Computed properties of W2MoReS8 (P3m1)

The starting structure is that of MoS2 (P6_3/mmc), with 1/2 of the Mo replaced by W and 1/4 of the Mo replaced by Re in one ordered arrangement.

Method
PBE+D3(BJ): plane-wave DFT (GPAW), gave the structure

Computing times, on virtual CPUs of a shared server
Method | k-points | One run
PBE+D3(BJ) (GPAW) | 11×11×1 | 2.3 min on 4 CPUs
One run is the wall time to compute the 12-atom cell from scratch, at fixed geometry with those k-points, plus any analysis of its bands, orbitals and charges, which differs between methods.

A machine-learned potential finds that this structure, once disturbed, distorts and gains at least 11 meV per atom. The density of states is a broadened average over interpolated bands, and can be 20% or more from the value at the Fermi level itself. The formation energy's elemental references include the S8 molecule.

Properties
Formation energy (eV/atom): PBE+D3(BJ) gives −0.833
Volume per atom (Å³): PBE+D3(BJ) gives 17.20
Density of states within 0.4 eV of E_F (states/eV per atom): PBE+D3(BJ) gives 0.25

It has no band gap in PBE+D3(BJ), and the states at the Fermi level are mainly Re d.

Structure
The crystal is trigonal (P3m1). Its primitive cell in POSCAR format:
W2MoReS8
1.0
1.5741 0 2.7264
1.5741 0 -2.7264
0 24.0484 0
S Mo W Re
8 1 2 1
Direct
0 0 0.3089
0.6667 0.3333 0.1883
0 0 0.4401
0.6667 0.3333 0.0579
0 0 0.8109
0.6667 0.3333 0.6923
0 0 0.9407
0.6667 0.3333 0.561
0 0 0.1231
0.6667 0.3333 0.3745
0 0 0.6266
0.6667 0.3333 0.8757